Crystal record: Mn3Fe3Ga2 (Amm2)

The starting structure is that of Mn3Sn (P6_3/mmc), with Sn replaced by Ga and half of the Mn replaced by Fe in one ordered arrangement.

Structure relaxed by PBEsol in the program Quantum ESPRESSO. Also run on that structure: LDA (VASP). Relaxed separately: the machine-learned potential SevenNet-0.

Computing times, on virtual CPUs of a shared server
Method | k-points | One run
PBEsol (Quantum ESPRESSO) | 9×8×8 | 5.6 min on 16 CPUs
LDA (VASP) | 9×8×8 | not given
SevenNet-0 | n/a | under 1 s on 1 CPU
One run is the wall time to compute the 8-atom cell from scratch, at fixed geometry with those k-points, plus any analysis of its bands, orbitals and charges, which differs between methods.

The density of states is a broadened average over interpolated bands, and can be 20% or more from the value at the Fermi level itself. The formation energy's elemental references include antiferromagnetic fcc Mn. Bulk Mn3Fe3Ga2 was computed with parallel spins. At its relaxed geometry under PBEsol, one antiparallel start ends within 15 meV per magnetic atom, so the true order is left open.

The crystal is orthorhombic (Amm2). Its primitive cell in POSCAR format:
Mn3Fe3Ga2
1.0
0 4.0838 0
4.4161 0 2.5294
4.4161 0 -2.5294
Mn Fe Ga
3 3 2
Direct
0 0.8401 0.8401
0.5 0.6827 0.1605
0.5 0.1605 0.6827
0 0.319 0.8385
0 0.8385 0.319
0.5 0.1598 0.1598
0.5 0.6675 0.6675
0 0.3319 0.3319

At 0 K, SevenNet-0 finds no imaginary vibration in a supercell of 64 atoms.

Property | PBEsol | SevenNet-0 | LDA
Formation energy (eV/atom) | −0.060 | −0.071 | n/a
Spin moment per atom (μB) | 1.19 | n/a | 1.09
Volume per atom (Å³) | 11.40 | 12.01 | n/a
Bulk modulus (GPa) | n/a | 94 | n/a
Density of states at E_F (states/eV per atom) | 0.93 | n/a | 1.08

It has no band gap in PBEsol, and the states at the Fermi level are mainly Mn d and Fe d.

The measured saturation moment per atom is 0.9924 μB at 5 K (Boeije et al., 2017; on samples of about this composition whose sites are disordered; it includes the orbital moment), while PBEsol gives 1.19 μB.